Relaxed structures: WPb2

Films of WPb2 with (0001) faces were cut to different thicknesses. Each has the bulk's composition, and bare surfaces. The in-plane lattice was held at the bulk's, and all atoms relaxed.

WPb2 (P6222), relaxed in PBE (GPAW):
{"group": "P6_222", "cell": {"a": 5.555, "c": 7.609}, "sites": [["Pb", "6j", 0.172, 0.3441, 0.5], ["W", "3d", 0, 0.5, "1/6"]]}

The (0001) surface of WPb2 (P6222), 5.1 Å film, relaxed in PBE (GPAW):
6
Lattice="5.5549 0 0 -2.7774 4.8107 0 0 0 15.5426" pbc="T T F"
Pb -0.125 1.532 6.139
Pb 2.902 3.279 6.139
W 2.777 0 7.214
W 1.389 2.405 8.328
Pb 4.291 0.874 9.404
Pb -1.513 3.937 9.404

The (0001) surface of WPb2 (P6222), 7.6 Å film, relaxed in PBE (GPAW):
9
Lattice="5.5549 0 0 -2.7774 4.8107 0 0 0 18.0852" pbc="T T F"
Pb 0.068 1.678 6.248
Pb 2.709 3.133 6.248
W 2.777 0 6.853
Pb 4.209 0.777 9.043
W 1.389 2.405 9.043
Pb -1.432 4.034 9.043
W -1.389 2.405 11.233
Pb 1.419 0.898 11.837
Pb 1.359 3.913 11.837

The (0001) surface of WPb2 (P6222), 10.2 Å film, relaxed in PBE (GPAW):
12
Lattice="5.5549 0 0 -2.7774 4.8107 0 0 0 20.6278" pbc="T T F"
Pb 0.071 1.652 6.227
Pb 2.706 3.159 6.227
W 2.777 0 6.954
W 1.389 2.405 8.979
Pb 4.229 0.896 9.078
Pb -1.452 3.915 9.078
Pb 1.325 0.896 11.55
W -1.389 2.405 11.648
Pb 1.452 3.915 11.55
W 2.777 0 13.674
Pb -0.071 1.652 14.401
Pb 2.849 3.159 14.401

The (0001) surface of WPb2 (P6222), 12.7 Å film, relaxed in PBE (GPAW):
15
Lattice="5.5549 0 0 -2.7774 4.8107 0 0 0 23.1704" pbc="T T F"
Pb 0.074 1.655 6.223
Pb 2.703 3.155 6.223
W 2.777 0 6.97
W 1.389 2.405 9.016
Pb 4.27 0.895 9.056
Pb -1.492 3.916 9.056
Pb 1.471 0.849 11.585
W -1.389 2.405 11.585
Pb 1.307 3.962 11.585
Pb -0.132 1.56 14.115
Pb 2.91 3.25 14.115
W 2.777 0 14.154
W 1.389 2.405 16.201
Pb 4.084 0.763 16.947
Pb -1.307 4.047 16.947
